Computed properties of Hf2Zr4Ni3Pt3Ge6 (P-4m2)

Hf2Zr4Ni3Pt3Ge6 was modelled from ZrPtGe (F-43m; itself made from TiPtGe by substitution) by making a 3 + 3 superlattice of Pt and Ni (001) planes, then replacing 33.3% of the Zr by Hf in an ordered pattern.

How was it computed?
The geometry is from PBEsol (420 eV cutoff) under symmetry constraints. Values from the machine-learned potential PET-OMat-S and r2SCAN follow a separate relaxation.

Computing times, on virtual CPUs of a shared Intel Xeon (Granite Rapids) server
Method | k-points | One run
PBEsol | 5×5×1 | 3.1 min on 1 CPU
r2SCAN | 5×5×1 | 81 s on 1 CPU
PET-OMat-S | n/a | under 1 s on 1 CPU
One run is the wall time to compute the 18-atom cell from scratch, at fixed geometry with those k-points, plus any analysis of its bands, orbitals and charges, which differs between methods.

The properties listed below are for a state with no moment on Ni. Spin-orbit coupling is left out of the properties listed below, though the crystal holds Pt.

Where are the atoms?
The crystal is tetragonal (P-4m2). Its primitive cell in extended XYZ format, in Å:
18
Lattice="4.2088 0 0 0 4.2088 0 0 0 18.0838" pbc="T T T"
Ge 2.104 2.104 0.211
Ge 2.104 2.104 5.956
Ge 2.104 2.104 11.973
Ge 0 0 3.086
Ge 0 0 8.831
Ge 0 0 15.152
Hf 0 0 0.252
Hf 2.104 2.104 8.79
Zr 0 0 5.951
Zr 0 0 11.974
Zr 2.104 2.104 3.091
Zr 2.104 2.104 15.152
Ni 0 2.104 1.651
Ni 0 2.104 7.391
Ni 2.104 0 4.521
Pt 0 2.104 13.563
Pt 2.104 0 10.382
Pt 2.104 0 16.743

What does the calculation predict?
Method | Band gap (eV) | Formation energy (eV/atom) | Volume per atom (Å³) | Bulk modulus (GPa)
PBEsol | 0.45 | −0.902 | 17.80 | n/a
PET-OMat-S | n/a | −0.862 | 18.38 | 134
r2SCAN | 0.54 | −0.954 | 18.10 | n/a

In PBEsol the gap is direct in this ordered cell; the conduction edge is mainly Ni d and Zr d.

What is known of its stability?
At 0 K, PET-OMat-S finds no imaginary vibration in a supercell of 72 atoms.